Relaxed structures: LiBGeO4

Biaxial strain was applied to LiBGeO4 in the (110) plane. Positive strain is tensile. The atoms and the rest of the lattice relaxed, so that the only stress is the imposed one.

LiBGeO4 (I-4), -0.5% biaxial strain in the (110) plane, relaxed in PBEsol (VASP):
{"group": "C2", "cell": {"a": 6.35, "b": 6.865, "c": 4.508, "beta": 134.75}, "sites": [["B", "2b", 0, 0.25, 0.5], ["Ge", "2a", 0, 0.0004, 0], ["Li", "2a", 0, 0.5008, 0], ["O", "4c", 0.173, 0.1321, 0.4597], ["O", "4c", 0.2118, 0.3673, 0.8843]]}

LiBGeO4 (I-4), +0.5% biaxial strain in the (110) plane, relaxed in PBEsol (VASP):
{"group": "C2", "cell": {"a": 6.36, "b": 6.934, "c": 4.515, "beta": 134.75}, "sites": [["B", "2b", 0, 0.75, 0.5], ["Ge", "2a", 0, 0.9996, 0], ["Li", "2a", 0, 0.4994, 0], ["O", "4c", 0.1711, 0.8678, 0.4575], ["O", "4c", 0.2121, 0.6327, 0.8827]]}

LiBGeO4 (I-4), +1% biaxial strain in the (110) plane, relaxed in PBEsol (VASP):
{"group": "C2", "cell": {"a": 6.339, "b": 6.969, "c": 4.519, "beta": 134.5}, "sites": [["B", "2b", 0, 0.7499, 0.5], ["Ge", "2a", 0, 0.9992, 0], ["Li", "2a", 0, 0.4988, 0], ["O", "4c", 0.1704, 0.868, 0.4559], ["O", "4c", 0.2116, 0.633, 0.881]]}

LiBGeO4 (I-4), +1% biaxial strain in the (110) plane, other dimensions held, relaxed in PBEsol (VASP):
{"group": "C2", "cell": {"a": 6.382, "b": 6.969, "c": 4.535, "beta": 134.71}, "sites": [["B", "2b", 0, 0.75, 0.5], ["Ge", "2a", 0, 0.9995, 0], ["Li", "2a", 0, 0.4994, 0], ["O", "4c", 0.1689, 0.8679, 0.455], ["O", "4c", 0.2122, 0.6327, 0.8805]]}
